Crystal record: MgAg2SiS2TeSe (Cc)

This crystal was modelled from MgCu2SiS2Se2 (Fmm2) by replacing 50% of the Se by Te in an ordered pattern, then rearranging the Si and Cu atoms into a pattern of space group Cc, then replacing Cu by Ag.

How was it computed?
We optimised the atoms and lattice with plane-wave r2SCAN in VASP, keeping the symmetry. We then ran the hybrid HSE06 (VASP) on the result.

Computing times, on virtual CPUs of a shared Intel Xeon server
Method | k-points | One run
r2SCAN (VASP) | 5×5×4 | 4.4 min on 16 CPUs
TM (VASP) | 5×5×4 | 6.7 min on 8 CPUs
HSE06 (VASP) | 3×3×2 | 7.5 min on 16 CPUs
One run is the wall time to compute the 16-atom cell from scratch, at fixed geometry with those k-points, plus any analysis of its bands, orbitals and charges, which differs between methods.

An atom moved by 1.0 Å as the cell relaxed, so its bonds may not be those that it was built with. Spin-orbit coupling is left out of the properties listed below, though the crystal holds Te. The formation energy's elemental references include the S8 molecule. Optical values are for the mean permittivity over polarisations, from direct transitions, broadened by 0.1 eV or more, and lack excitons, local fields and phonons. They have a k-mesh of their own (8×8×6), which can leave them a few per cent off. For HSE06 they come from the transitions of r2SCAN, all moved by the difference between the direct gaps, which can jump by a few tenths of an eV where that gap changes its k-point or its bands. The onset of absorption is not the band gap. In tests on known crystals, it was typically 23% too low in PBEsol and 8% too low in r2SCAN, but 9% too high with the hybrid HSE06.

Where are the atoms?
The crystal is monoclinic (Cc). Its primitive cell in POSCAR format:
MgAg2SiS2TeSe
1.0
-4.2613 -0.1202 5.3492
-4.2613 0.1202 -5.3492
0 -9.2162 0.1736
Mg Ag S Si Te Se
2 4 4 2 2 2
Direct
0.2922 0.7072 0.4686
0.7928 0.2078 0.9686
0.6548 0.1754 0.4506
0.3246 0.8452 0.9506
0.7709 0.8322 0.2859
0.6678 0.7291 0.7859
0.1325 0.3439 0.4543
0.6633 0.8753 0.0347
0.6247 0.8367 0.5347
0.1561 0.3675 0.9543
0.301 0.1838 0.8311
0.3162 0.199 0.3311
0.0963 0.8747 0.7222
0.6253 0.4037 0.2222
0.1714 0.8888 0.2525
0.6112 0.3286 0.7525

What does the calculation predict?
Method | Band gap (eV) | Formation energy (eV/atom) | Volume per atom (Å³) | Onset of strong absorption (10 per μm), in eV
r2SCAN | 0.62 | −0.436 | 26.25 | 2.17
HSE06 | 1.14 | n/a | n/a | 2.08

In r2SCAN the gap is indirect; the valence edge is mainly S p and Ag d. PBEsol in the program GPAW disagrees on the band gap, giving 0.09 eV.

What is known of its stability?
At 0 K, the machine-learned potential PET-OMat-S finds no imaginary vibration in a supercell of 64 atoms.